Crystal record: Y6Co5In2Ga15 (C2/m)

The starting structure is that of Y6Pd5Ga17 (C2/m), with Pd replaced by Co, and the Ga on one of its sites replaced by In.

Method
VASP relaxed the atoms and the lattice in PBE, with PBE PAW potentials (Co, Ga_d, Y_sv, In_d), a 520 eV cutoff, Gaussian smearing of 0.1 eV and 6×6×2 k-points along the computed cell's own vectors. The spins are collinear and spin–orbit coupling is left out, so no moment has an orbital part. An atom's moment is the part within a sphere round it, so the atoms' moments needn't add up to the cell's.

Computing times, on virtual CPUs of a shared Intel Xeon server
Method | k-points | Work | Runs | Total CPU time
PBE (VASP) | 6×6×2 | 1 cell of 28 atoms, relaxed | 6 | 32 h
A total includes any relaxation, mostly from another method's geometry, and further runs for band edges, spin states, other properties or references, whose cells and meshes can differ.

The PBE formation energy is against the pure elements, each relaxed by the same method, and has no fitted corrections. In a test on known compounds, such values lay typically 0.05 eV per atom from measured enthalpies, and over 0.18 in one case of ten. It doesn't show whether the crystal is stable against other compounds.

Results
Property | Method and value
Net spin moment of the 28-atom cell | PBE gives 0.77 μB
Formation energy | PBE gives −0.453 eV/atom
Volume | PBE gives 17.95 Å³ per atom

In PBE the state given has parallel spins, and no gap or one of under 0.1 eV. Its spins started with sizes of 2.5 μB on Co. The crystal was first relaxed from a start with parallel spins, and two other patterns of signs were then tried at that geometry. Both ended with much the same moments as the first. An order that wasn't tried may lie lower. The relaxation kept the symmetry of the atoms and their starting spins. Any distortions of under 0.02 Å were then averaged out.

Structure
The crystal is monoclinic (C2/m). Its 28-atom cell in JSON:
{"lattice_angstrom": [[0.0, -4.2377, 0.0], [-7.8125, 2.1188, -0.1168], [3.6882, 0.0, -15.1289]], "species": ["Co", "Co", "Co", "Co", "Co", "Ga", "Ga", "Ga", "Ga", "Ga", "Ga", "Ga", "Ga", "Ga", "Ga", "Ga", "Ga", "Ga", "Ga", "Ga", "Y", "Y", "Y", "Y", "Y", "Y", "In", "In"], "fractional": [[0.0869, 0.1737, 0.0893], [0.6085, 0.2169, 0.6014], [0.3915, 0.7831, 0.3986], [0.9131, 0.8263, 0.9107], [0.0, 0.0, 0.5], [0.8358, 0.6715, 0.4521], [0.3297, 0.6594, 0.9555], [0.6703, 0.3406, 0.0445], [0.1642, 0.3285, 0.5479], [0.5377, 0.0754, 0.1733], [0.4623, 0.9246, 0.8267], [0.2524, 0.5048, 0.1019], [0.7645, 0.529, 0.6011], [0.2355, 0.471, 0.3989], [0.7476, 0.4952, 0.8981], [0.3814, 0.7628, 0.2344], [0.8946, 0.7891, 0.7431], [0.1054, 0.2109, 0.2569], [0.6186, 0.2372, 0.7656], [0.5, 0.0, 0.0], [0.7416, 0.4832, 0.249], [0.2584, 0.5168, 0.751], [0.5903, 0.1806, 0.417], [0.1014, 0.2028, 0.9046], [0.8986, 0.7972, 0.0954], [0.4097, 0.8194, 0.583], [0.0462, 0.0925, 0.6723], [0.9538, 0.9075, 0.3277]]}

Spin moments in μB, in the same order of atoms:
PBE: 0.34 0.06 0.06 0.34 0.08 0.00 0.00 0.00 0.00 0.00 0.00 0.00 0.00 0.00 0.00 0.00 0.00 0.00 0.00 0.00 0.00 0.00 −0.01 −0.01 −0.01 −0.01 0.00 0.00